Relaxed structures: Fe

The amount of Ni in Fe was varied, by putting it in place of one Fe atom in cells of 32, 16 and 8 atoms. In each cell the atoms and the lattice relaxed.

Fe (Im-3m), spin-polarized, relaxed in rSCAN (VASP):
{"group": "Im-3m", "cell": {"a": 2.859}, "sites": [["Fe", "2a", 0, 0, 0]]}

Ni substituting for Fe in Fe (Im-3m), 3.12% Ni, spin-polarized, relaxed in PBE (VASP):
{"group": "Fm-3m", "cell": {"a": 11.349}, "sites": [["Fe", "4b", 0, 0, 0.5], ["Fe", "8c", 0.25, 0.25, 0.25], ["Fe", "24d", 0, 0.25, 0.25], ["Fe", "24e", 0, 0, 0.2498], ["Fe", "32f", 0.1249, 0.1249, 0.3751], ["Fe", "32f", 0.1255, 0.1255, 0.1255], ["Ni", "4a", 0, 0, 0]]}

Ni substituting for Fe in Fe (Im-3m), 6.25% Ni, spin-polarized, relaxed in PBE (VASP):
{"group": "Pm-3m", "cell": {"a": 5.693}, "sites": [["Fe", "1b", 0.5, 0.5, 0.5], ["Fe", "3c", 0, 0.5, 0.5], ["Fe", "3d", 0, 0, 0.5], ["Fe", "8g", 0.2506, 0.2506, 0.2506], ["Ni", "1a", 0, 0, 0]]}

Ni substituting for Fe in Fe (Im-3m), 12.5% Ni, spin-polarized, relaxed in PBE (VASP):
{"group": "Im-3m", "cell": {"a": 5.707}, "sites": [["Fe", "6b", 0, 0, 0.5], ["Fe", "8c", 0.25, 0.25, 0.25], ["Ni", "2a", 0, 0, 0]]}

Ni substituting for Fe in Fe (Im-3m), 12.5% Ni, spin-polarized, relaxed in RPBE (GPAW):
{"group": "Im-3m", "cell": {"a": 5.786}, "sites": [["Fe", "6b", 0, 0, 0.5], ["Fe", "8c", 0.25, 0.25, 0.25], ["Ni", "2a", 0, 0, 0]]}

Ni substituting for Fe in Fe (Im-3m), 12.5% Ni, spin-polarized, relaxed in rSCAN (VASP):
{"group": "Im-3m", "cell": {"a": 5.692}, "sites": [["Fe", "6b", 0, 0, 0.5], ["Fe", "8c", 0.25, 0.25, 0.25], ["Ni", "2a", 0, 0, 0]]}
